Relaxed structures: TaSiC2

The amount of N in TaSiC2 was varied, by putting it in place of one C atom (3-fold site) in cells of 32 and 8 atoms. In each cell the atoms and the lattice relaxed.

N substituting for C (3-fold site) in TaSiC2 (P63mc), 6.25% N, relaxed in PBE (VASP):
{"group": "P3m1", "cell": {"a": 6.411, "c": 11.131}, "sites": [["C", "1a", 0, 0, 0.9878], ["C", "1b", "1/3", "2/3", 0.7641], ["C", "1c", "2/3", "1/3", 0.2621], ["C", "3d", 0.1654, 0.3308, 0.2665], ["C", "3d", 0.3297, 0.1648, 0.7647], ["C", "3d", 0.5001, 0.0002, 0.9873], ["C", "3d", 0.5008, 0.0017, 0.4865], ["N", "1a", 0, 0, 0.4829], ["Si", "1b", "1/3", "2/3", 0.9424], ["Si", "1c", "2/3", "1/3", 0.4389], ["Si", "3d", 0.1684, 0.3368, 0.4386], ["Si", "3d", 0.3328, 0.1664, 0.9414], ["Ta", "1a", 0, 0, 0.1841], ["Ta", "1a", 0, 0, 0.6818], ["Ta", "3d", 0.0022, 0.5011, 0.1844], ["Ta", "3d", 0.5004, 0.0008, 0.6852]]}

N substituting for C (3-fold site) in TaSiC2 (P63mc), 25% N, relaxed in PBE (VASP):
8
Lattice="3.2157 0 0 -1.6078 2.7849 0 0 0 10.8575" pbc="T T T"
Ta 0 0 2.072
C 0 1.857 2.952
Si 0 1.857 4.885
N 0 0 5.094
Ta 0 0 7.305
C 1.608 0.928 8.289
Si 1.608 0.928 10.21
C 0 0 10.788
